Tetragonal MnCoTiSi2 from first principles

This crystal was derived from MnCoZrSi2 (I-4m2) by replacing Zr by Ti.

Method
Structure relaxed by PBEsol in the program VASP. Also run on that structure: the hybrid HSE06 (our DFT code). Relaxed separately: the machine-learned potential MACE-MPA-0.

Computing times, on virtual CPUs of a shared AMD EPYC server
Method | k-points | One run
PBEsol (VASP) | 11×11×11 | not given
r2SCAN (our DFT code) | 11×11×11 | 73 s on 1 CPU
HSE06 (our DFT code) | 9×9×9 | 83 s on 8 CPUs
HSE12s (our DFT code) | 9×9×9 | 79 s on 8 CPUs
RPA@PBEsol (VASP) | n/a | not given
MACE-MPA-0 | n/a | under 1 s on 1 CPU
PBEsol+DMFT (w2dynamics) | 14×14×14 | not given
One run is the wall time to compute the 5-atom cell from scratch, at fixed geometry with those k-points, plus any analysis of its bands, orbitals and charges, which differs between methods. The RPA's time for a cell covers about twenty starts of its program, on the primitive cell and several k-meshes, which count as one run. DMFT's k-points and times are for primitive cells, which can have fewer atoms, and one run covers its bands and all the iterations of its loop.

The formation energy's elemental references include antiferromagnetic fcc Mn. The anisotropy is the energy with the spins across an axis, as a mean over such directions, less that with them along it. Here that axis is the crystal's main axis of symmetry. It is the spin-orbit part alone, with no dipolar or shape energy, for a perfectly ordered crystal at 0 K, from the magnetic force theorem on a finer k-mesh than the one listed (in the first method, 18×18×18). In tests on 17 metals, PBEsol gave the measured sign for 16, but came within a factor of two for only 10. HSE06 tends to make a metal's bands too wide and its moments too large, so a GGA is often nearer to measurement. Bulk MnCoTiSi2 was computed with parallel spins. At its relaxed geometry under PBEsol, one antiparallel start ends within 15 meV per magnetic atom, so the true order is left open.

Structure
The crystal is tetragonal (I-4m2). Its primitive cell in POSCAR format:
MnCoTiSi2
1.0
-3.5918 0 0
0 3.5918 0
1.7959 -1.7959 -5.0079
Si Mn Co Ti
2 1 1 1
Direct
0.613 0.613 0.2259
0.387 0.387 0.7741
0.25 0.75 0.5
0.75 0.25 0.5
0 0 0

Stability
At 0 K, PBEsol in our DFT code finds no imaginary vibration at the zone centre. The RPA's numerical error is about 5 meV per atom in a crystal with a clear gap and 15 in one without (40 in a magnetic metal), or at times three times that, so it doesn't resolve smaller differences. Its formation energies count from magnetic elements whose own energies can be 0.1 to 0.2 eV per atom off. In RPA@PBEsol (VASP), at the PBEsol geometry and so with some strain energy, this crystal's formation energy from the elements is −0.383 eV/atom.

Properties
Property | PBEsol | HSE06 | MACE-MPA-0
Formation energy (eV/atom) | −0.523 | n/a | −0.533
Spin moment per atom (μB) | 0.51 | 0.94 | n/a
Volume per atom (Å³) | 12.92 | n/a | 13.43
Magnetocrystalline anisotropy (positive for an easy axis), in meV/atom | 0.024 | n/a | n/a

It has no band gap in PBEsol, and the states at the Fermi level are mainly Mn d, Co d and Ti d. It has none in HSE06 or HSE12s either. Dynamical mean-field theory (PBEsol+DMFT in w2dynamics; U = 7.3 eV and J = 0.88 eV on Co d; U = 6 eV and J = 0.76 eV on Mn d; U = 3.7 eV and J = 0.57 eV on Ti d) describes the paramagnet at 600 K. Such results depend on U and J. The paramagnet is a bad metal, in which d electrons of Mn scatter too strongly to form quasiparticles, so it has no mass enhancement. It has unscreened d moments of up to 2.0 μB.